Relaxed structures: MgCd6Se3Te4

One point defect at a time was put into MgCd6Se3Te4: Te vacancy (site 1 of 4); Te vacancy (site 2 of 4); Te vacancy (site 3 of 4). The perfect cell has 42 atoms. Its lattice was held, and the atoms relaxed.

MgCd6Se3Te4 (R3m), relaxed in HSE06 (our DFT code):
{"group": "R3m", "cell": {"a": 4.505, "c": 77.098}, "sites": [["Cd", "3a", 0, 0, 0.1411], ["Cd", "3a", 0, 0, 0.2866], ["Cd", "3a", 0, 0, 0.4298], ["Cd", "3a", 0, 0, 0.5695], ["Cd", "3a", 0, 0, 0.7128], ["Cd", "3a", 0, 0, 0.8581], ["Mg", "3a", 0, 0, 0.0025], ["Se", "3a", 0, 0, 0.0358], ["Se", "3a", 0, 0, 0.4642], ["Se", "3a", 0, 0, 0.8926], ["Te", "3a", 0, 0, 0.1779], ["Te", "3a", 0, 0, 0.3232], ["Te", "3a", 0, 0, 0.6063], ["Te", "3a", 0, 0, 0.7496]]}

MgCd6Se3Te4 (R3m), relaxed in LDA (CP2K):
{"group": "R3m", "cell": {"a": 4.437, "c": 75.811}, "sites": [["Cd", "3a", 0, 0, 0.1411], ["Cd", "3a", 0, 0, 0.2862], ["Cd", "3a", 0, 0, 0.43], ["Cd", "3a", 0, 0, 0.5691], ["Cd", "3a", 0, 0, 0.713], ["Cd", "3a", 0, 0, 0.8581], ["Mg", "3a", 0, 0, 0.0025], ["Se", "3a", 0, 0, 0.0363], ["Se", "3a", 0, 0, 0.4645], ["Se", "3a", 0, 0, 0.8926], ["Te", "3a", 0, 0, 0.1779], ["Te", "3a", 0, 0, 0.3228], ["Te", "3a", 0, 0, 0.606], ["Te", "3a", 0, 0, 0.7498]]}

A neutral Te vacancy (site 1 of 4) in MgCd6Se3Te4 (R3m), 42-atom cell, relaxed in HSE06 (our DFT code):
41
Lattice="6.7574 3.9015 0.0001 0.0001 7.8027 0 0.0003 -2.6009 25.6994" pbc="T T T"
Te 2.363 1.359 0.683
Te 0.149 5.244 0.663
Te 4.621 5.3 0.666
Cd 2.314 1.331 3.54
Cd 0.065 5.222 3.52
Cd 4.563 5.237 3.525
Te 0.054 2.627 4.624
Te 4.569 2.628 4.611
Te 2.306 6.527 4.618
Cd 4.503 2.585 7.483
Cd 2.248 6.491 7.484
Cd 6.747 6.496 7.492
Se 2.25 3.886 8.312
Se 6.75 3.893 8.314
Se 4.487 7.787 8.332
Cd 2.225 3.851 10.991
Cd 6.706 3.891 10.992
Cd 4.422 7.749 11.02
Te 6.7 9.062 12.011
Te 2.185 1.274 12.124
Te 4.454 5.146 12.124
Cd 6.575 8.992 14.838
Cd 2.121 1.321 15.013
Cd 4.462 5.07 15.013
Se 2.144 6.434 15.598
Se 4.423 2.455 15.887
Se 6.595 6.496 15.888
Cd 1.783 6.226 18.159
Cd 4.665 1.871 18.629
Cd 6.209 6.999 18.63
Te 2.265 3.694 19.228
Te 6.588 4.008 19.228
Cd 4.752 7.94 21.685
Cd 0.185 0.087 22.018
Cd 2.425 4.01 22.018
Se 2.493 1.351 22.732
Se 4.673 5.377 22.732
Se 0.154 5.285 22.799
Mg 2.42 1.342 25.339
Mg 4.629 5.315 25.34
Mg 0.102 5.255 25.395

A neutral Te vacancy (site 1 of 4) in MgCd6Se3Te4 (R3m), 42-atom cell, relaxed in PBEsol (our DFT code):
41
Lattice="6.6942 3.8649 0.0001 0.0001 7.7297 0 0.0003 -2.5766 25.4338" pbc="T T T"
Te 2.344 1.347 0.681
Te 0.17 5.191 0.657
Te 4.587 5.27 0.662
Cd 2.297 1.323 3.505
Cd 0.071 5.174 3.48
Cd 4.525 5.194 3.488
Te 0.058 2.606 4.59
Te 4.534 2.608 4.571
Te 2.288 6.469 4.582
Cd 4.463 2.561 7.414
Cd 2.228 6.433 7.418
Cd 6.683 6.44 7.429
Se 2.231 3.853 8.241
Se 6.688 3.86 8.244
Se 4.444 7.716 8.268
Cd 2.204 3.815 10.892
Cd 6.641 3.855 10.894
Cd 4.37 7.673 10.931
Te 6.633 8.975 11.906
Te 2.156 1.266 12.034
Te 4.411 5.093 12.033
Cd 6.493 8.896 14.705
Cd 2.076 1.309 14.894
Cd 4.408 5 14.894
Se 2.107 6.363 15.419
Se 4.365 2.409 15.777
Se 6.505 6.432 15.778
Cd 1.712 6.135 17.955
Cd 4.598 1.84 18.49
Cd 6.129 6.918 18.491
Te 2.221 3.63 19.027
Te 6.492 3.964 19.027
Cd 4.752 7.889 21.216
Cd 0.213 0.102 21.801
Cd 2.433 3.988 21.8
Se 2.528 1.336 22.427
Se 4.658 5.376 22.428
Se 0.156 5.236 22.508
Mg 2.424 1.326 25.032
Mg 4.597 5.288 25.033
Mg 0.099 5.204 25.1

A neutral Te vacancy (site 1 of 4) in MgCd6Se3Te4 (R3m), 42-atom cell, relaxed in r2SCAN (our DFT code):
41
Lattice="6.7502 3.8973 0.0001 0.0001 7.7944 0 0.0003 -2.5981 25.6683" pbc="T T T"
Te 0.166 5.241 0.646
Te 2.366 1.36 0.668
Te 4.628 5.307 0.65
Cd 2.317 1.334 3.523
Cd 0.073 5.219 3.5
Cd 4.565 5.237 3.507
Te 0.06 2.629 4.621
Te 4.572 2.63 4.604
Te 2.31 6.524 4.614
Cd 4.5 2.582 7.475
Cd 2.246 6.486 7.478
Cd 6.739 6.493 7.488
Se 2.249 3.883 8.309
Se 6.743 3.891 8.311
Se 4.481 7.78 8.333
Cd 2.223 3.845 10.983
Cd 6.696 3.888 10.985
Cd 4.408 7.737 11.019
Te 6.689 9.051 12.008
Te 2.176 1.275 12.135
Te 4.448 5.137 12.134
Cd 6.555 8.975 14.833
Cd 2.1 1.321 15.024
Cd 4.449 5.047 15.023
Se 2.132 6.421 15.579
Se 4.408 2.434 15.906
Se 6.567 6.489 15.907
Cd 1.757 6.204 18.136
Cd 4.64 1.852 18.648
Cd 6.178 6.982 18.648
Te 2.244 3.678 19.212
Te 6.563 3.993 19.213
Cd 4.77 7.944 21.495
Cd 0.199 0.096 22.01
Cd 2.439 4.012 22.01
Se 2.524 1.344 22.676
Se 0.149 5.276 22.748
Se 4.682 5.401 22.677
Mg 2.438 1.342 25.281
Mg 0.106 5.251 25.34
Mg 4.635 5.326 25.282

A neutral Te vacancy (site 1 of 4) in MgCd6Se3Te4 (R3m), 42-atom cell, relaxed in r2SCAN+D4 (our DFT code):
41
Lattice="6.7239 3.8821 0.0001 0.0001 7.7641 0 0.0003 -2.588 25.56" pbc="T T T"
Te 0.166 5.217 0.636
Te 4.607 5.289 0.642
Te 2.351 1.352 0.661
Cd 2.306 1.328 3.505
Cd 0.072 5.197 3.48
Cd 4.546 5.217 3.487
Te 0.058 2.618 4.605
Te 4.554 2.619 4.585
Te 2.299 6.498 4.597
Cd 4.483 2.57 7.444
Cd 2.237 6.46 7.448
Cd 6.712 6.468 7.46
Se 2.242 3.868 8.275
Se 6.718 3.876 8.277
Se 4.463 7.749 8.304
Cd 2.219 3.83 10.938
Cd 6.673 3.875 10.94
Cd 4.391 7.707 10.98
Te 6.667 9.017 11.962
Te 2.169 1.272 12.094
Te 4.434 5.116 12.093
Cd 6.539 8.945 14.776
Cd 2.092 1.322 14.97
Cd 4.437 5.025 14.97
Se 2.133 6.402 15.516
Se 4.395 2.424 15.85
Se 6.543 6.468 15.851
Cd 1.769 6.192 18.071
Cd 4.608 1.842 18.578
Cd 6.144 6.944 18.578
Te 2.231 3.661 19.131
Te 6.533 3.976 19.131
Cd 4.747 7.91 21.352
Cd 0.198 0.096 21.925
Cd 2.428 3.997 21.924
Se 2.522 1.334 22.57
Se 0.138 5.25 22.641
Se 4.662 5.39 22.571
Mg 2.43 1.332 25.165
Mg 0.098 5.227 25.223
Mg 4.614 5.309 25.166

A neutral Te vacancy (site 2 of 4) in MgCd6Se3Te4 (R3m), 42-atom cell, relaxed in HSE06 (our DFT code):
41
Lattice="6.7574 3.9014 0 0 7.8027 0 0 -2.6009 25.6994" pbc="T T T"
Te 2.25 1.308 0.807
Te 0 5.2 0.813
Te 4.507 5.21 0.807
Cd 2.229 1.233 3.643
Cd 4.529 5.134 3.643
Cd 0 5.087 3.654
Te 4.51 2.519 4.695
Te 2.247 6.42 4.695
Te 0 2.495 4.802
Cd 4.607 2.501 7.525
Cd 2.15 6.403 7.525
Cd 0 2.263 7.684
Se 2.247 3.753 8.267
Se 4.51 7.655 8.267
Se 0 -0.266 8.677
Cd 2.664 3.681 10.825
Cd 4.093 7.582 10.825
Cd 0 -0.948 11.682
Te 2.098 1.254 12.011
Te 4.66 5.155 12.011
Cd 0 5.521 14.251
Cd 2.289 1.531 14.862
Cd 4.468 5.432 14.862
Se 0 2.92 15.404
Se 4.547 2.808 15.534
Se 2.21 6.71 15.534
Cd 0 2.836 18.08
Cd 4.539 2.753 18.194
Cd 2.218 6.655 18.194
Te 0 0.224 19.228
Te 2.258 4.047 19.24
Te 4.499 7.948 19.24
Cd 0 0.095 22.073
Cd 2.245 3.979 22.083
Cd 4.512 7.88 22.083
Se 2.257 1.375 22.918
Se 0 5.287 22.914
Se 4.5 5.277 22.918
Mg 2.253 1.313 25.501
Mg 0 5.211 25.501
Mg 4.504 5.215 25.501

A neutral Te vacancy (site 2 of 4) in MgCd6Se3Te4 (R3m), 42-atom cell, relaxed in PBEsol (our DFT code):
41
Lattice="6.6941 3.8648 0 0 7.7297 0 0 -2.5766 25.4338" pbc="T T T"
Te 2.229 1.297 0.828
Te 0 5.15 0.841
Te 4.466 5.162 0.828
Cd 2.207 1.234 3.633
Cd 4.487 5.099 3.633
Cd 0 5.046 3.654
Te 4.467 2.508 4.679
Te 2.227 6.373 4.679
Te 0 2.479 4.794
Cd 4.556 2.49 7.485
Cd 2.138 6.354 7.485
Cd 0 2.247 7.649
Se 2.221 3.729 8.199
Se 4.473 7.594 8.199
Se 0 -0.266 8.643
Cd 2.629 3.676 10.749
Cd 4.065 7.54 10.749
Cd 0 -0.995 11.508
Te 2.025 1.238 11.878
Te 4.669 5.103 11.878
Cd 0 5.465 14.062
Cd 2.265 1.517 14.689
Cd 4.429 5.382 14.689
Se 0 2.907 15.215
Se 4.517 2.773 15.339
Se 2.177 6.638 15.339
Cd 0 2.805 17.865
Cd 4.503 2.71 17.976
Cd 2.191 6.575 17.976
Te 0 0.217 19.001
Te 2.243 3.993 19.015
Te 4.451 7.858 19.015
Cd 0 0.09 21.821
Cd 2.225 3.937 21.833
Cd 4.469 7.802 21.833
Se 0 5.235 22.648
Se 2.236 1.359 22.655
Se 4.458 5.224 22.655
Mg 2.231 1.301 25.237
Mg 0 5.159 25.236
Mg 4.463 5.166 25.237

A neutral Te vacancy (site 2 of 4) in MgCd6Se3Te4 (R3m), 42-atom cell, relaxed in r2SCAN (our DFT code):
41
Lattice="6.7502 3.8972 0 0 7.7944 0 0 -2.5981 25.6683" pbc="T T T"
Te 2.247 1.309 0.81
Te 0 5.196 0.82
Te 4.503 5.206 0.81
Cd 2.225 1.234 3.645
Cd 4.526 5.131 3.645
Cd 0 5.079 3.662
Te 4.505 2.518 4.706
Te 2.246 6.416 4.706
Te 0 2.491 4.82
Cd 4.595 2.496 7.536
Cd 2.155 6.393 7.536
Cd 0 2.257 7.703
Se 2.24 3.749 8.273
Se 4.51 7.647 8.273
Se 0 -0.278 8.693
Cd 2.642 3.703 10.839
Cd 4.108 7.6 10.839
Cd 0 -0.979 11.62
Te 2.076 1.254 11.996
Te 4.674 5.152 11.996
Cd 0 5.514 14.177
Cd 2.284 1.531 14.845
Cd 4.466 5.428 14.845
Se 0 2.932 15.369
Se 4.554 2.799 15.496
Se 2.196 6.696 15.496
Cd 0 2.839 18.04
Cd 4.541 2.745 18.153
Cd 2.209 6.642 18.153
Te 0 0.228 19.194
Te 2.261 4.038 19.207
Te 4.489 7.936 19.207
Cd 0 0.093 22.039
Cd 2.244 3.972 22.049
Cd 4.506 7.869 22.049
Se 2.255 1.372 22.888
Se 0 5.279 22.882
Se 4.496 5.269 22.888
Mg 2.25 1.314 25.47
Mg 0 5.206 25.469
Mg 4.5 5.211 25.47

A neutral Te vacancy (site 2 of 4) in MgCd6Se3Te4 (R3m), 42-atom cell, relaxed in r2SCAN+D4 (our DFT code):
41
Lattice="6.7239 3.882 0 0 7.7641 0 0 -2.588 25.56" pbc="T T T"
Te 2.238 1.305 0.809
Te 0 5.178 0.826
Te 4.486 5.188 0.809
Cd 2.216 1.239 3.634
Cd 4.508 5.121 3.634
Cd 0 5.068 3.661
Te 4.485 2.52 4.7
Te 2.239 6.402 4.7
Te 0 2.489 4.814
Cd 4.566 2.501 7.522
Cd 2.158 6.383 7.522
Cd 0 2.268 7.688
Se 2.225 3.753 8.262
Se 4.499 7.635 8.262
Se 0 -0.267 8.665
Cd 2.571 3.737 10.839
Cd 4.153 7.619 10.839
Cd 0 -1.007 11.517
Te 2.052 1.248 11.936
Te 4.671 5.13 11.936
Cd 0 5.464 14.082
Cd 2.272 1.51 14.771
Cd 4.452 5.392 14.771
Se 0 2.914 15.294
Se 4.546 2.766 15.408
Se 2.178 6.648 15.408
Cd 0 2.821 17.956
Cd 4.529 2.717 18.059
Cd 2.195 6.599 18.059
Te 0 0.217 19.104
Te 2.258 4.009 19.117
Te 4.466 7.891 19.117
Cd 0 0.085 21.94
Cd 2.237 3.951 21.951
Cd 4.487 7.833 21.951
Se 2.245 1.362 22.789
Se 4.479 5.244 22.789
Se 0 5.253 22.781
Mg 2.24 1.311 25.364
Mg 0 5.185 25.361
Mg 4.484 5.193 25.364

A neutral Te vacancy (site 2 of 4) in MgCd6Se3Te4 (R3m), 42-atom cell, relaxed in LDA (CP2K):
41
Lattice="6.6549 3.8422 0 0 7.6844 0 0 -2.5615 25.2703" pbc="T T T"
Te 2.214 1.282 0.833
Te 4.441 5.124 0.833
Te 0 5.11 0.854
Cd 2.195 1.233 3.63
Cd 4.46 5.075 3.63
Cd 0 5.025 3.661
Te 4.437 2.502 4.672
Te 2.218 6.344 4.672
Te 0 2.469 4.782
Cd 4.519 2.486 7.467
Cd 2.136 6.328 7.467
Cd 0 2.261 7.624
Se 2.202 3.725 8.178
Se 4.453 7.567 8.178
Se 0 -0.254 8.597
Cd 2.506 3.724 10.743
Cd 4.149 7.567 10.743
Cd 0 -1.056 11.381
Te 1.995 1.217 11.777
Te 4.66 5.059 11.777
Cd 0 5.403 13.952
Cd 2.249 1.493 14.561
Cd 4.406 5.336 14.561
Se 0 2.878 15.102
Se 4.498 2.736 15.208
Se 2.157 6.578 15.208
Cd 0 2.786 17.737
Cd 4.482 2.685 17.832
Cd 2.173 6.527 17.832
Te 0 0.21 18.861
Te 2.237 3.963 18.874
Te 4.418 7.805 18.874
Cd 0 0.092 21.672
Cd 2.214 3.919 21.683
Cd 4.441 7.761 21.683
Se 2.222 1.355 22.496
Se 0 5.205 22.488
Se 4.433 5.197 22.496
Mg 2.219 1.287 25.077
Mg 0 5.115 25.075
Mg 4.436 5.129 25.077

A neutral Te vacancy (site 3 of 4) in MgCd6Se3Te4 (R3m), 42-atom cell, relaxed in HSE06 (our DFT code):
41
Lattice="6.7574 3.9014 0 0 7.8027 0 0 -2.6009 25.6994" pbc="T T T"
Te 0.004 5.071 0.733
Te 4.501 5.071 0.733
Te 2.252 8.864 1.188
Cd 4.957 4.956 3.456
Cd 6.305 8.857 3.456
Cd 2.252 8.138 4.426
Te 0.151 2.558 4.682
Te 4.354 2.558 4.682
Cd 2.252 6.811 6.982
Cd 4.549 2.832 7.53
Cd 6.714 6.733 7.53
Se 2.252 4.211 8.086
Se 0.038 0.213 8.223
Se 4.467 8.016 8.223
Cd 2.252 4.132 10.761
Cd 0.03 0.155 10.881
Cd 4.475 7.958 10.881
Te 2.252 1.522 11.91
Te 4.507 5.348 11.923
Te 6.756 9.25 11.923
Cd 2.252 1.389 14.757
Cd 0.009 5.274 14.768
Cd 4.496 5.274 14.768
Se 4.51 2.67 15.588
Se 2.252 6.582 15.59
Se 6.752 6.571 15.588
Cd 4.506 2.61 18.249
Cd 6.756 6.511 18.249
Cd 2.252 6.509 18.256
Te 0 0.005 19.327
Te 2.252 3.896 19.329
Te 4.505 7.808 19.327
Cd 0.011 -0.074 22.168
Cd 2.252 3.792 22.174
Cd 4.494 7.729 22.168
Se 0.013 5.121 22.975
Se 4.492 5.121 22.975
Se 2.252 1.187 23.063
Mg 0.107 5.131 25.547
Mg 4.398 5.131 25.547
Mg 2.252 0.975 25.668

A neutral Te vacancy (site 3 of 4) in MgCd6Se3Te4 (R3m), 42-atom cell, relaxed in PBEsol (our DFT code):
41
Lattice="6.6941 3.8648 0 0 7.7297 0 0 -2.5766 25.4338" pbc="T T T"
Mg 2.231 3.526 -0.002
Te 0.008 5.026 0.751
Te 4.455 5.026 0.751
Te 2.231 8.768 1.264
Cd 4.902 4.931 3.464
Cd 6.255 8.796 3.464
Cd 2.231 8.004 4.344
Te 0.2 2.528 4.641
Te 4.263 2.528 4.641
Cd 2.231 6.741 6.885
Cd 4.506 2.807 7.449
Cd 6.65 6.672 7.449
Se 2.231 4.185 7.985
Se 0.052 0.204 8.119
Se 4.411 7.933 8.119
Cd 2.231 4.095 10.634
Cd 0.037 0.143 10.756
Cd 4.426 7.873 10.756
Te 2.231 1.511 11.775
Te 4.47 5.289 11.788
Te 6.687 9.154 11.788
Cd 2.231 1.374 14.598
Cd 0.008 5.223 14.609
Cd 4.454 5.223 14.609
Se 4.468 2.645 15.415
Se 2.231 6.521 15.416
Se 6.689 6.509 15.415
Cd 4.464 2.591 18.052
Cd 2.231 6.452 18.061
Cd 6.693 6.456 18.052
Te 0 0.012 19.122
Te 2.231 3.864 19.127
Te 4.463 7.742 19.122
Cd 0.011 -0.063 21.937
Cd 2.231 3.759 21.946
Cd 4.452 7.667 21.937
Se 0.014 5.083 22.729
Se 4.449 5.083 22.729
Se 2.231 1.181 22.829
Mg 0.112 5.091 25.3
Mg 4.351 5.091 25.3

A neutral Te vacancy (site 3 of 4) in MgCd6Se3Te4 (R3m), 42-atom cell, relaxed in r2SCAN (our DFT code):
41
Lattice="6.7502 3.8972 0 0 7.7944 0 0 -2.5981 25.6683" pbc="T T T"
Te 0.006 5.062 0.748
Te 4.494 5.062 0.748
Te 2.25 8.846 1.203
Cd 4.929 4.975 3.483
Cd 6.321 8.872 3.483
Cd 2.25 8.107 4.374
Te 0.164 2.557 4.686
Te 4.336 2.557 4.686
Cd 2.25 6.805 6.914
Cd 4.542 2.833 7.532
Cd 6.708 6.73 7.532
Se 2.25 4.224 8.063
Se 0.052 0.208 8.198
Se 4.448 8.003 8.198
Cd 2.25 4.139 10.733
Cd 0.038 0.153 10.855
Cd 4.462 7.948 10.855
Te 2.25 1.53 11.889
Te 4.507 5.342 11.901
Te 6.743 9.24 11.901
Cd 2.25 1.389 14.736
Cd 0.008 5.27 14.747
Cd 4.492 5.27 14.747
Se 4.505 2.669 15.565
Se 2.25 6.577 15.565
Se 6.745 6.566 15.565
Cd -0.001 2.608 18.223
Cd 4.501 2.608 18.223
Cd 2.25 6.502 18.23
Te 0 0.006 19.306
Te 2.25 3.892 19.311
Te 4.5 7.8 19.306
Cd 0.009 -0.08 22.146
Cd 4.491 7.715 22.146
Cd 2.25 3.776 22.155
Se 2.25 1.175 23.046
Se 0.014 5.11 22.956
Se 4.486 5.11 22.956
Mg 0.102 5.118 25.528
Mg 4.398 5.118 25.528
Mg 2.25 0.971 25.65

A neutral Te vacancy (site 3 of 4) in MgCd6Se3Te4 (R3m), 42-atom cell, relaxed in r2SCAN+D4 (our DFT code):
41
Lattice="6.7239 3.882 0 0 7.7641 0 0 -2.588 25.56" pbc="T T T"
Te 0.012 5.056 0.767
Te 4.471 5.056 0.767
Te 2.241 8.821 1.208
Cd 4.853 4.998 3.511
Cd 6.353 8.88 3.511
Cd 2.241 8.042 4.295
Te 0.18 2.544 4.662
Te 4.302 2.544 4.662
Cd 2.241 6.756 6.847
Cd 4.522 2.811 7.494
Cd 6.684 6.693 7.494
Se 2.241 4.205 8.019
Se 0.062 0.189 8.144
Se 4.421 7.953 8.144
Cd 2.241 4.12 10.68
Cd 0.044 0.14 10.793
Cd 4.439 7.904 10.793
Te 2.241 1.519 11.832
Te 4.495 5.311 11.844
Te 6.711 9.193 11.844
Cd 2.241 1.378 14.669
Cd 0.007 5.244 14.68
Cd 4.476 5.244 14.68
Se 4.487 2.655 15.496
Se 2.241 6.547 15.494
Se 6.719 6.537 15.496
Cd 0.001 2.598 18.146
Cd 4.482 2.598 18.146
Cd 2.241 6.475 18.151
Te 0 0.007 19.228
Te 2.241 3.878 19.238
Te 4.482 7.771 19.228
Cd 0.007 -0.072 22.059
Cd 2.241 3.767 22.074
Cd 4.475 7.692 22.059
Se 0.013 5.099 22.87
Se 4.47 5.099 22.87
Se 2.241 1.176 22.957
Mg 0.094 5.108 25.436
Mg 4.389 5.108 25.436
Mg 2.241 0.984 25.555

A neutral Te vacancy (site 3 of 4) in MgCd6Se3Te4 (R3m), 42-atom cell, relaxed in LDA (CP2K):
41
Lattice="6.6549 3.8422 0 0 7.6844 0 0 -2.5615 25.2703" pbc="T T T"
Mg 2.218 3.542 0.025
Te 0.011 5.026 0.794
Te 4.426 5.026 0.794
Te 2.218 8.735 1.263
Cd 4.77 4.972 3.525
Cd 6.321 8.815 3.525
Cd 2.218 7.861 4.258
Te 0.228 2.496 4.597
Te 4.208 2.496 4.597
Cd 2.218 6.682 6.838
Cd 4.476 2.777 7.373
Cd 6.616 6.619 7.373
Se 2.218 4.147 7.928
Se 0.056 0.184 8.043
Se 4.381 7.868 8.043
Cd 2.218 4.063 10.56
Cd 0.041 0.127 10.666
Cd 4.396 7.811 10.666
Te 2.218 1.49 11.685
Te 4.45 5.245 11.698
Te 6.642 9.087 11.698
Cd 2.218 1.359 14.496
Cd 0.006 5.187 14.507
Cd 4.431 5.187 14.507
Se 4.44 2.624 15.308
Se 2.218 6.475 15.306
Se 6.651 6.466 15.308
Cd 0.001 2.576 17.932
Cd 4.435 2.576 17.932
Cd 2.218 6.413 17.937
Te 0 0.011 18.995
Te 2.218 3.843 19.007
Te 4.436 7.695 18.995
Cd 0.015 -0.057 21.801
Cd 2.218 3.746 21.819
Cd 4.422 7.627 21.801
Se 0.008 5.06 22.586
Se 4.428 5.06 22.586
Se 2.218 1.183 22.686
Mg 0.102 5.083 25.155
Mg 4.335 5.083 25.155
